Computed properties of AgAuH2 (P3m1)

This crystal was modelled from AgCuH2 (P3m1; itself made from CuH by substitution) by replacing Cu by Au.

PBEsol: plane-wave DFT (VASP), gave the structure
SCAN: meta-GGA DFT (VASP), relaxed for itself
PBE: plane-wave DFT (GPAW), relaxed for itself

Computing times, on virtual CPUs of a shared server
Method | k-points | One run
PBEsol (VASP) | 12×12×6 | not given
PBE (GPAW) | 12×12×6 | 86 s on 2 CPUs
SCAN (VASP) | 12×12×6 | not given
One run is the wall time to compute the 4-atom cell from scratch, at fixed geometry with those k-points, plus any analysis of its bands, orbitals and charges, which differs between methods.

A machine-learned potential finds that this structure, once disturbed, distorts and gains at least 38 meV per atom. The density of states is a broadened average over interpolated bands, and can be 20% or more from the value at the Fermi level itself.

Band gap (eV): PBEsol gives 0.03, SCAN gives 0.00, PBE gives 0.15
Formation energy (eV/atom): PBEsol gives 0.228, SCAN gives 0.273, PBE gives 0.280
Volume per atom (Å³): PBEsol gives 10.98, SCAN gives 11.18, PBE gives 11.71
Bulk modulus (GPa): PBEsol gives 108
Density of states at E_F (states/eV per atom): SCAN gives 0.04
Shear modulus (GPa): PBEsol gives 16
Debye temperature from elasticity (K): PBEsol gives 177
Highest phonon at Γ (cm⁻¹): PBEsol gives 984

The machine-learned potential SevenNet-0 has no result, as it relaxes the crystal to another structure.

At 0 K, PBEsol finds no imaginary vibration at the zone centre. In PBEsol it is unstable against its elements.

data_AgAuH2
_symmetry_space_group_name_H-M 'P3m1'
_symmetry_Int_Tables_number 156
_cell_length_a 3.169
_cell_length_b 3.169
_cell_length_c 5.049
_cell_angle_alpha 90
_cell_angle_beta 90
_cell_angle_gamma 120
loop_
_atom_site_label
_atom_site_fract_x
_atom_site_fract_y
_atom_site_fract_z
H1 0 0 0.1065
H2 0.3333 0.6667 0.6388
Au1 0.3333 0.6667 0.007
Ag1 0 0 0.4977